Computed properties of NaInSb (P1)

The starting structure is a calculated one from the Alexandria database (agm002109148).

How was it computed?
PBEsol: plane-wave DFT (Quantum ESPRESSO), gave the structure
PET-OMAD-S: machine-learned potential, relaxed for itself
r2SCAN: meta-GGA DFT (VASP), relaxed for itself
HLE16: DFT with a GGA for band gaps (VASP), at the PBEsol geometry

Computing times, on virtual CPUs of a shared Intel Xeon server
Method | k-points | One run
PBEsol (Quantum ESPRESSO) | 9×7×5 | 4.8 min on 16 CPUs
HLE16 (VASP) | 9×7×5 | not given
r2SCAN (VASP) | 9×7×5 | not given
PET-OMAD-S | n/a | under 1 s on 1 CPU
One run is the wall time to compute the 6-atom cell from scratch, at fixed geometry with those k-points, plus any analysis of its bands, orbitals and charges, which differs between methods.

The relaxed crystal lies within 0.1 Å of the higher symmetry Cm. In a test of crystals so near a higher symmetry, about one in twenty had stopped over 1 meV per atom short of its minimum. Spin-orbit coupling is left out of the properties listed below, though the crystal holds Sb. HLE16 is the GGA HCTH with its exchange raised by a quarter and its correlation halved, for band gaps.

Where are the atoms?
The crystal is triclinic (P1). Its primitive cell in fractional coordinates:
a, b, c = 4.468, 5.849, 7.697 Å; α, β, γ = 79.06°, 89.66°, 67.9°
Na 0.967 0.007 0.9983
Na 0.2643 0.4026 0.2745
In 0.7621 0.4072 0.6288
In 0.0036 0.9257 0.5357
Sb 0.2182 0.4942 0.8425
Sb 0.5591 0.8167 0.3127

What does the calculation predict?
Property | Method and value
Band gap (eV) | PBEsol gives 0.00, r2SCAN gives 0.16, HLE16 gives 0.31
Formation energy (eV/atom) | PBEsol gives −0.240, PET-OMAD-S gives −0.253, r2SCAN gives −0.391
Volume per atom (Å³) | PBEsol gives 30.42, PET-OMAD-S gives 30.33, r2SCAN gives 31.02
Bulk modulus (GPa) | PET-OMAD-S gives 24
Harmonic-mean hole mass (m_e) | HLE16 gives 0.44

It has no band gap in PBEsol.

What is known of its stability?
At 0 K, PET-OMAD-S finds no imaginary vibration in a supercell of 24 atoms.